Relaxed structures: CsAuTe

In strained CsAuTe, one Te atom in 8 was replaced by As or Sb. All runs used one cell of 24 atoms, in which the atoms and the lattice normal to the strained plane relaxed.

CsAuTe (Pmma), under -2.4% of biaxial strain in the (001) plane, relaxed in PBEsol (Quantum ESPRESSO):
{"group": "Pmma", "cell": {"a": 5.781, "b": 5.259, "c": 7.389}, "sites": [["Au", "2a", 0, 0, 0], ["Cs", "2f", 0.25, 0.5, 0.709], ["Te", "2e", 0.25, 0, 0.2983]]}

CsAuTe (Pmma), under -2.4% of biaxial strain in the (001) plane, relaxed in r2SCAN (VASP):
{"group": "Pmma", "cell": {"a": 5.781, "b": 5.259, "c": 7.737}, "sites": [["Au", "2a", 0, 0, 0], ["Cs", "2f", 0.25, 0.5, 0.7033], ["Te", "2e", 0.25, 0, 0.2843]]}

As substituting for Te in CsAuTe (Pmma), under -2.4% of biaxial strain in the (001) plane, 1 in 8, spin-polarized, relaxed in PBEsol (Quantum ESPRESSO):
{"group": "Imm2", "cell": {"a": 10.518, "b": 11.563, "c": 14.781}, "sites": [["As", "2b", 0, 0.5, 0.8653], ["Au", "4d", 0, 0.1235, 0.9992], ["Au", "4d", 0, 0.1254, 0.5003], ["Au", "4d", 0, 0.3721, 0.9956], ["Au", "4d", 0, 0.375, 0.5003], ["Cs", "4c", 0.2468, 0.5, 0.1432], ["Cs", "4c", 0.2493, 0.5, 0.6462], ["Cs", "8e", 0.2486, 0.2497, 0.8542], ["Te", "2a", 0, 0, 0.3517], ["Te", "2a", 0, 0, 0.8489], ["Te", "2b", 0, 0.5, 0.3511], ["Te", "4d", 0, 0.2482, 0.1485], ["Te", "4d", 0, 0.25, 0.6495]]}

Sb substituting for Te in CsAuTe (Pmma), under -2.4% of biaxial strain in the (001) plane, 1 in 8, spin-polarized, relaxed in PBEsol (Quantum ESPRESSO) (doubtful):
{"group": "Imm2", "cell": {"a": 10.518, "b": 11.563, "c": 14.833}, "sites": [["Au", "4d", 0, 0.1243, 0.9998], ["Au", "4d", 0, 0.1256, 0.5016], ["Au", "4d", 0, 0.3718, 0.9962], ["Au", "4d", 0, 0.3755, 0.502], ["Cs", "4c", 0.2467, 0.5, 0.1427], ["Cs", "4c", 0.2481, 0, 0.1451], ["Cs", "8e", 0.2482, 0.2532, 0.3541], ["Sb", "2b", 0, 0.5, 0.8524], ["Te", "2a", 0, 0, 0.3534], ["Te", "2a", 0, 0, 0.8505], ["Te", "2b", 0, 0.5, 0.3528], ["Te", "4d", 0, 0.2487, 0.1493], ["Te", "4d", 0, 0.2504, 0.6504]]}

Sb substituting for Te in CsAuTe (Pmma), under -2.4% of biaxial strain in the (001) plane, 1 in 8, spin-polarized, relaxed in r2SCAN (VASP):
{"group": "Imm2", "cell": {"a": 10.518, "b": 11.563, "c": 15.573}, "sites": [["Au", "4d", 0, 0.1238, 0.0013], ["Au", "4d", 0, 0.1253, 0.5005], ["Au", "4d", 0, 0.3707, 0.9976], ["Au", "4d", 0, 0.3751, 0.5012], ["Cs", "4c", 0.2473, 0.5, 0.1453], ["Cs", "4c", 0.2491, 0, 0.1469], ["Cs", "8e", 0.2488, 0.2537, 0.351], ["Sb", "2b", 0, 0.5, 0.8612], ["Te", "2a", 0, 0, 0.3596], ["Te", "2a", 0, 0, 0.859], ["Te", "2b", 0, 0.5, 0.3597], ["Te", "4d", 0, 0.2484, 0.1433], ["Te", "4d", 0, 0.2496, 0.6422]]}
